Trigonal SrBaAsCl from first principles

This crystal was built from SrCaAsCl (R3m) by replacing Ca by Ba.

We optimised the atoms and lattice with plane-wave r2SCAN in VASP, keeping the symmetry. We then ran the hybrid HSE06 (VASP) on the result.

Computing times, on virtual CPUs of a shared AMD EPYC server
Method | k-points | One run
r2SCAN (VASP) | 8×8×8 | not given
GLLB-SC (GPAW) | 8×8×8 | 5.4 min on 2 CPUs
TASK (GPAW) | 8×8×8 | 7 min on 2 CPUs
HSE06 (VASP) | 4×4×4 | not given
DD-r2SCANH (VASP) | 4×4×4 | not given
One run is the wall time to compute the 4-atom cell from scratch, at fixed geometry with those k-points, plus any analysis of its bands, orbitals and charges, which differs between methods. One run of DD-r2SCANH (VASP) leaves out the run for its permittivity.

For the thermal conductivity, force constants were fitted to randomly displaced supercells, with k-meshes of their own, for the phonons' Boltzmann equation with three-phonon, four-phonon and isotope scattering. The crystal is perfect, ordered and at its 0 K volume, and conduction and scattering by electrons are left out. With r2SCAN or PBEsol, half of about 90 measured crystals came within a fifth and nine in ten within a factor of 2, not counting the softest and most anharmonic, for which no value is given. Heat that tunnels between modes is added, by Wigner's formula. Where no program gave Born charges under r2SCAN, PBEsol's were used, which in eleven tests changed a value by up to 4%. Where vibrations are sensitive to thermal motion, as here, PBEsol has typically come out a sixth too low. A random alloy can conduct several times less than an ordered one, and tens of times less if its masses differ widely.

data_SrBaAsCl
_symmetry_space_group_name_H-M 'R3m'
_symmetry_Int_Tables_number 160
_cell_length_a 4.627
_cell_length_b 4.627
_cell_length_c 22.012
_cell_angle_alpha 90
_cell_angle_beta 90
_cell_angle_gamma 120
loop_
_atom_site_label
_atom_site_fract_x
_atom_site_fract_y
_atom_site_fract_z
Cl1 0 0 0.2462
Ba1 0 0 0.4843
As1 0 0 0.7376
Sr1 0 0 0.0002

Band gap (eV): r2SCAN gives 1.53, HSE06 gives 1.94
Formation energy (eV/atom): r2SCAN gives −1.975
Volume per atom (Å³): r2SCAN gives 34.02
Mean lattice thermal conductivity at 300 K (W/(m K)): r2SCAN gives 1.22

In r2SCAN the gap is indirect; the valence edge is mainly As p; the conduction edge is mainly Sr d and Ba d. GLLB-SC in the program GPAW disagrees on the band gap, giving 2.96 eV. TASK in the program GPAW disagrees on the band gap, giving 2.43 eV.

At 0 K, r2SCAN finds no imaginary vibration at the zone centre.